Magnetic moments of Dy4NiCd (F-43m)

The starting structure is Materials Project mp-1212922.

VASP relaxed the atoms and the lattice in PBE, with PBE PAW potentials (Ni_pv, Cd, Dy_3), a 520 eV cutoff, Gaussian smearing of 0.1 eV and 4×4×4 k-points along the computed cell's own vectors. The spins are collinear and spin–orbit coupling is left out, so no moment has an orbital part. An atom's moment is the part within a sphere round it, so the atoms' moments needn't add up to the cell's.

Computing times, on virtual CPUs of a shared Intel Xeon server
Method | k-points | Work | Runs | Total CPU time
PBE (VASP) | 4×4×4 | 1 cell of 24 atoms, relaxed | 4 | 9 h
A total includes any relaxation, mostly from another method's geometry, and further runs for band edges, spin states, other properties or references, whose cells and meshes can differ.

The 4f electrons of Dy are frozen in the core, as in Dy³⁺, so no computed moment includes theirs. By Hund's rules the free ion has 10 μB, from spin and orbit together, and a crystal's field can lower that. The PBE formation energy is against the pure elements, each relaxed by the same method, and has no fitted corrections. In a test on known compounds, such values lay typically 0.05 eV per atom from measured enthalpies, and over 0.18 in one case of ten. It doesn't show whether the crystal is stable against other compounds.

The crystal is cubic, F-43m (No. 216), with a = 13.463 Å. These and the sites are of the conventional cell, and the computed one has 24 atoms.

Element | Site | Position | Spin moment in PBE, without the 4f electrons of Dy (μB)
Ni | 16e | 0.1424, 0.1424, 0.8576 | 0.00
Cd | 16e | 0.0812, 0.0812, 0.4188 | 0.00
Dy | 16e | 0.1515, 0.1515, 0.6515 | 0.00
Dy | 24f | 0, 0, 0.1891 | 0.00
Dy | 24g | 0.0640, 1/4, 1/4 | 0.00

Property | Method and value
Net spin moment of the 24-atom cell, without the 4f electrons of Dy | PBE gives 0.00 μB
Formation energy | PBE gives −0.312 eV/atom
Volume | PBE gives 25.42 Å³ per atom

In PBE the state given has no atom with a moment of 0.1 μB or more, and no gap or one of under 0.1 eV. Its spins started with sizes of 1.5 μB on Ni. The crystal was first relaxed from a start with parallel spins, and two other patterns of signs were then tried at that geometry. Both ended with much the same moments as the first. An order that wasn't tried may lie lower. The relaxation kept the symmetry of the atoms and their starting spins. Any distortions of under 0.02 Å were then averaged out.

The measured lattice constant a is 13.432 Å (Schappacher et al., 2008), while PBE gives 13.463 Å.